Relaxed structures: Si6Ge5C

One point defect at a time was put into Si6Ge5C: Si vacancy (site 3 of 4); C interstitial; He interstitial. The perfect cell has 36 atoms. Its lattice was held, and the atoms relaxed.

Si6Ge5C (Cm), relaxed in r2SCAN (VASP):
{"group": "Cm", "cell": {"a": 6.526, "b": 11.34, "c": 6.523, "beta": 109.17}, "sites": [["C", "2a", 0.3329, 0.5, 0.503], ["Ge", "2a", 0.3372, 0, 0.9994], ["Ge", "4b", 0.3324, 0.1696, 0.4996], ["Ge", "4b", 0.3325, 0.3424, 0.9997], ["Si", "2a", 0.1589, 0, 0.6069], ["Si", "2a", 0.2263, 0.5, 0.1798], ["Si", "4b", 0.2084, 0.1696, 0.1181], ["Si", "4b", 0.2241, 0.3598, 0.6131]]}

Si6Ge5C (Cm), relaxed in PBEsol (GPAW):
{"group": "Cm", "cell": {"a": 6.532, "b": 11.36, "c": 6.532, "beta": 109.12}, "sites": [["C", "2a", 0.3333, 0.5, 0.5037], ["Ge", "2a", 0.3385, 0, 0.9989], ["Ge", "4b", 0.332, 0.3432, 0.9993], ["Ge", "4b", 0.3321, 0.1699, 0.4999], ["Si", "2a", 0.1574, 0, 0.606], ["Si", "2a", 0.2272, 0.5, 0.1827], ["Si", "4b", 0.2086, 0.1698, 0.1174], ["Si", "4b", 0.2241, 0.3607, 0.6128]]}

A neutral Si vacancy (site 3 of 4) in Si6Ge5C (Cm), 36-atom cell, relaxed in r2SCAN (VASP):
35
Lattice="2.6574 -8.0193 0.0004 -2.6574 0.0004 -8.0193 10.6355 0.0019 -0.0019" pbc="T T T"
Ge 2.697 -5.338 -8.013
C 7.97 -5.323 -8.014
Ge 10.633 -7.948 -7.942
Si 9.07 -6.477 -6.847
Si 6.816 -4.271 -6.837
Si 1.357 -3.987 -6.669
Si 4.032 -1.349 -6.671
Si 3.837 -6.907 -6.489
Si -1.182 -1.119 -6.482
Ge 10.62 -5.396 -5.414
Ge 7.946 -2.668 -5.358
C -0.015 -0.017 -5.354
Ge 2.69 -2.646 -5.284
Ge 7.767 -7.829 -5.235
Ge 5.461 -5.593 -5.181
Si 1.486 -6.885 -4.222
Si 1.173 -1.132 -4.202
Si 9.286 -4.064 -3.986
Si 4.201 -3.855 -3.8
Si 6.417 -1.454 -3.826
Ge 5.463 -7.882 -2.983
Ge 2.665 -5.369 -2.667
Ge 7.852 -5.404 -2.699
Ge 0.024 -2.664 -2.668
C 5.308 -2.663 -2.685
Ge 10.613 -7.991 -2.629
Si 4.145 -1.468 -1.647
Si 6.462 -3.836 -1.55
Si 4.086 -6.741 -1.384
Si 9.336 -1.344 -1.277
Si 9.427 -6.419 -1.151
Si 1.159 -4.186 -1.145
Ge 7.982 -2.79 -0.03
Ge 2.653 -2.605 -0.022
Ge 5.313 -0.03 -0.045

A neutral Si vacancy (site 3 of 4) in Si6Ge5C (Cm), 36-atom cell, relaxed in PBEsol (GPAW):
35
Lattice="2.6609 -8.0339 0.0013 -2.6609 0.0013 -8.0339 10.6436 0 0" pbc="T T T"
Ge 2.705 -5.347 -8.026
Ge 10.643 -7.957 -7.945
Si 9.052 -6.49 -6.866
Si 6.821 -4.288 -6.852
Si 1.36 -3.981 -6.679
Si 4.073 -1.334 -6.662
Si 3.839 -6.926 -6.488
Si -1.178 -1.113 -6.481
Ge 10.618 -5.407 -5.429
Ge 7.948 -2.677 -5.365
C -0.012 -0.014 -5.357
Ge 2.697 -2.631 -5.287
Ge 7.737 -7.78 -5.162
Ge 5.469 -5.598 -5.176
Si 1.49 -6.901 -4.235
Si 1.177 -1.112 -4.199
Si 9.273 -4.095 -3.975
Si 4.208 -3.854 -3.801
Si 6.414 -1.466 -3.828
Ge 5.547 -7.85 -3.038
Ge 7.784 -5.504 -2.763
Ge 2.674 -5.385 -2.669
Ge 0.03 -2.674 -2.679
C 5.315 -2.67 -2.688
Ge 10.62 -8.01 -2.63
Si 4.153 -1.472 -1.659
Si 6.467 -3.853 -1.576
Si 4.115 -6.777 -1.397
Si 9.349 -1.356 -1.269
Si 9.424 -6.424 -1.159
Si 1.157 -4.204 -1.141
C 10.626 -5.335 -0.005
Ge 7.98 -2.812 -0.03
Ge 2.65 -2.599 -0.028
Ge 5.324 -0.037 -0.037

A neutral He interstitial in Si6Ge5C (Cm), 36-atom cell, relaxed in r2SCAN (VASP):
37
Lattice="2.6574 -8.0193 0.0004 -2.6574 0.0004 -8.0193 10.6355 0.0019 -0.0019" pbc="T T T"
Ge -0.021 -2.676 -7.975
Ge 2.647 -0.038 -7.997
Ge 0.005 -7.942 -7.935
Si 9.108 -6.486 -6.877
Si 6.792 -4.209 -6.92
Si 4.038 -1.375 -6.669
Si 1.371 -4.01 -6.631
Si 3.813 -6.856 -6.5
Si -1.177 -1.109 -6.477
Ge 10.636 -5.427 -5.412
Ge 7.991 -2.719 -5.389
C 2.645 -8.01 -5.349
Ge 8.006 -7.996 -5.349
Ge 5.285 -5.295 -5.341
Ge 2.656 -2.599 -5.263
Si 1.492 -6.88 -4.23
Si 1.138 -1.136 -4.198
Si 6.645 -6.636 -4.002
Si 9.353 -4.05 -4.013
Si 6.527 -1.541 -3.859
Si 4.135 -3.769 -3.797
Ge 10.681 -8.009 -2.654
Ge 2.66 -5.365 -2.692
Ge 0.034 -2.666 -2.68
C 5.304 -2.649 -2.673
Ge 2.656 -0.066 -2.739
He 8.067 -7.92 -2.59
Ge 7.962 -5.257 -2.606
Si 6.45 -3.8 -1.527
Si 4.102 -1.564 -1.52
Si 4.021 -6.72 -1.343
Si 9.366 -1.332 -1.287
Si 1.158 -4.199 -1.156
Si 9.459 -6.462 -1.129
Ge 7.975 -2.735 -0.071
Ge 5.339 -5.334 -0.014
C 10.613 -5.342 -0.011

A neutral He interstitial in Si6Ge5C (Cm), 36-atom cell, relaxed in PBEsol (GPAW):
37
Lattice="2.6609 -8.0339 0.0013 -2.6609 0.0013 -8.0339 10.6436 0 0" pbc="T T T"
Ge -0.028 -2.681 -7.984
Ge 2.645 -0.044 -8.012
Ge 0.006 -7.951 -7.937
Si 9.102 -6.49 -6.898
Si 6.797 -4.226 -6.939
Si 4.048 -1.381 -6.678
Si 1.377 -4.018 -6.639
Si 3.812 -6.874 -6.505
Si -1.177 -1.104 -6.479
C 2.647 -8.021 -5.36
Ge 8.023 -8.008 -5.354
Ge 10.642 -5.449 -5.424
Ge 7.993 -2.73 -5.4
Ge 5.281 -5.297 -5.349
Ge 2.657 -2.6 -5.264
Si 1.495 -6.899 -4.243
Si 1.131 -1.126 -4.216
Si 6.652 -6.643 -4.007
Si 9.365 -4.062 -4.018
Si 6.529 -1.552 -3.857
Si 4.139 -3.767 -3.793
Ge 10.689 -8.025 -2.653
Ge 2.66 -5.376 -2.699
Ge 0.047 -2.668 -2.688
C 5.307 -2.648 -2.679
Ge 2.661 -0.074 -2.747
He 8.074 -7.93 -2.594
Ge 7.968 -5.264 -2.6
Si 6.446 -3.796 -1.539
Si 4.107 -1.577 -1.526
Si 4.029 -6.736 -1.347
Si 9.382 -1.336 -1.283
Si 1.154 -4.215 -1.152
Si 9.465 -6.475 -1.124
Ge 7.982 -2.749 -0.074
C 10.618 -5.353 -0.013
Ge 5.352 -5.342 -0.017
